Computed properties of PtZnGe2 (Pnnm)

PtZnGe2 was built from IrCuGe2 (Pmn21; itself made from PtSi by substitution) by replacing Ir by Pt, then replacing Cu by Zn.

The geometry is from PBEsol (VASP, 520 eV cutoff) under symmetry constraints.

Computing times, on virtual CPUs of a shared server
Method | k-points | One run
PBEsol (VASP) | 11×8×6 | 2.3 min on 4 CPUs
One run is the wall time to compute the 8-atom cell from scratch, at fixed geometry with those k-points, plus any analysis of its bands, orbitals and charges, which differs between methods.

A machine-learned potential finds that this structure, once disturbed, distorts and gains at least 13 meV per atom. The density of states is a broadened average over interpolated bands, and can be 20% or more from the value at the Fermi level itself.

Orthorhombic, Pnnm (No. 58), with a = 5.046 Å, b = 6.501 Å, c = 4.142 Å
Zn 2c (0, 1/2, 0)
Ge 4g (0.743, 0.145, 0)
Pt 2b (0, 0, 1/2)

Property | PBEsol
Formation energy (eV/atom) | −0.210
Volume per atom (Å³) | 16.98
Density of states at E_F (states/eV per atom) | 0.33

It has no band gap in PBEsol. The machine-learned potential SevenNet-l3i5 has no result, as it relaxes the crystal to another structure.